Computed properties of Mo2ZnC (P-6m2)

This crystal was built from Mo2GaC (P-6m2) by replacing Ga by Zn.

We optimised the atoms and lattice with plane-wave r2SCAN in our DFT code, keeping the symmetry. For comparison we relaxed it with the hybrid HSE06 (our DFT code).

Computing times, on virtual CPUs of a shared AMD EPYC server
Method | k-points | One run
r2SCAN (our DFT code) | 15×15×5 | 30 s on 1 CPU
mBEEF (VASP) | 15×15×5 | not given
SCAN (VASP) | 15×15×5 | not given
HSE06 (our DFT code) | 12×12×4 | 49 s on 2 CPUs
PBEsol+DMFT (w2dynamics) | 24×24×8 | not given
One run is the wall time to compute the 4-atom cell from scratch, at fixed geometry with those k-points, plus any analysis of its bands, orbitals and charges, which differs between methods. DMFT's k-points and times are for primitive cells, which can have fewer atoms, and one run covers its bands and all the iterations of its loop.

The formation energy's elemental references include diamond-cubic C. The plasma energy is the unscreened one, from the bands' slopes on the Fermi surface, which was sampled on a fine grid of its own, and not on the k-mesh. It is not the plasmon's energy, which is shifted by transitions between bands. Among metals that have been measured, Drude fits to optical data mostly come within 10% of such values for simple and noble metals. They are up to about 40% lower for transition metals and their compounds, and lower still for strongly correlated ones. The mean over directions is a root mean square, and can be far from the value in any one direction: here the values in the basal plane and along c differ by a factor of up to 1.5. The resistivity is only the part that phonons cause in a perfect, ordered crystal, by the Boltzmann equation with harmonic phonons and no thermal expansion. In tests, half of 74 compounds measured 1.1 to 2 times r2SCAN's value, or 1.2 to 2.1 times PBEsol's, in part from their defects. A quarter measured more, carbides often several times as much, and a few about a third less than was computed. The mean over directions is the inverse of the mean conductivity, and is near a polycrystal's value. HSE06 tends to make a metal's bands too wide and its moments too large, so a GGA is often nearer to measurement.

Hexagonal, P-6m2 (No. 187), with a = 2.876 Å, c = 7.255 Å
C 1f (2/3, 1/3, 1/2)
Zn 1c (1/3, 2/3, 0)
Mo 2g (0, 0, 0.310)

Method | Formation energy (eV/atom) | Volume per atom (Å³) | Resistivity from phonons at 300 K (mean over directions), in μΩ cm | Drude plasma energy (mean over directions), in eV
r2SCAN | 0.038 | 12.99 | 37.9 | 3.37
HSE06 | 0.076 | 12.91 | n/a | n/a

It has no band gap in r2SCAN, and the states at the Fermi level are mainly Mo d. It has none in HSE06 either. Dynamical mean-field theory (PBEsol+DMFT in w2dynamics; U = 3.2 eV and J = 0.53 eV on Mo d) describes the paramagnet at 600 K. Such results depend on U and J. The paramagnet is a Fermi liquid. It has a mass enhancement of 1.1 and no large unscreened d moment.

At 0 K, r2SCAN finds no imaginary vibration in a supercell of 200 atoms. In r2SCAN it is unstable against its elements.